Crystal record: AuAlSnSe4 (P1)

This crystal was derived from CuAlSnSe4 (I-4) by replacing Cu by Au, then rearranging the Al and Au atoms into a pattern of space group P1.

Method
We optimised the atoms and lattice with plane-wave PBEsol in VASP. We then ran r2SCAN (VASP) on the result. For comparison we relaxed it with LDA (GPAW).

Computing times, on virtual CPUs of a shared Intel Xeon server
Method | k-points | One run
PBEsol (VASP) | 3×3×3 | not given
LDA (GPAW) | 3×3×3 | 3.2 min on 8 CPUs
r2SCAN (VASP) | 3×3×3 | not given
TASK (VASP) | 3×3×3 | not given
B1WC (VASP) | 2×2×2 | not given
HSE06 (VASP) | 2×2×2 | not given
One run is the wall time to compute the 21-atom cell from scratch, at fixed geometry with those k-points, plus any analysis of its bands, orbitals and charges, which differs between methods.

Optical values are for the mean permittivity over polarisations, from direct transitions, broadened by 0.1 eV or more, and lack excitons, local fields and phonons. They have a k-mesh of their own (4×4×4), which can leave them a few per cent off. Free electrons have Gaussian fillings of 0.2 eV here, and an assumed damping of 0.1 eV. In tests on known metals, the reflectance of orange or red light was typically 5 points off, but up to 30 in coloured ones such as copper and gold.

Structure
The crystal is triclinic (P1). Its primitive cell in POSCAR format:
AuAlSnSe4
1.0
2.6828 2.7731 -5.6309
2.8123 2.7999 5.7089
11.1779 -5.7638 0.1206
Al Au Se Sn
3 3 12 3
Direct
0.5189 0.5352 0.9951
0.8136 0.8028 0.3357
0.9883 0.9971 0.0061
0.1429 0.1005 0.6359
0.2777 0.3391 0.3183
0.7662 0.7308 0.6345
0.3734 0.6479 0.1473
0.6387 0.9069 0.4831
0.9773 0.2305 0.8471
0.3676 0.1443 0.0207
0.6735 0.4297 0.3584
0.0804 0.7243 0.709
0.4609 0.7072 0.8273
0.749 0.0034 0.1703
0.0469 0.3325 0.4996
0.898 0.6319 0.996
0.1972 0.9433 0.3168
0.5232 0.3183 0.6648
0.9531 0.4027 0.1972
0.2179 0.7215 0.5055
0.5851 0.1 0.8315

Properties
Property | PBEsol | r2SCAN | LDA
Formation energy (eV/atom) | −0.366 | n/a | −0.364
Volume per atom (Å³) | 25.37 | n/a | 24.46
Reflectance at 589 nm (%) | 31.6 | 29.2 | n/a
Refractive index at 589 nm | 3.09 | 2.95 | n/a

It has no band gap in PBEsol. The machine-learned potential SevenNet-0 has no result, as it relaxes the crystal to another structure.

Stability
In PBEsol another ordering, of space group C2, lies 33 meV/atom lower.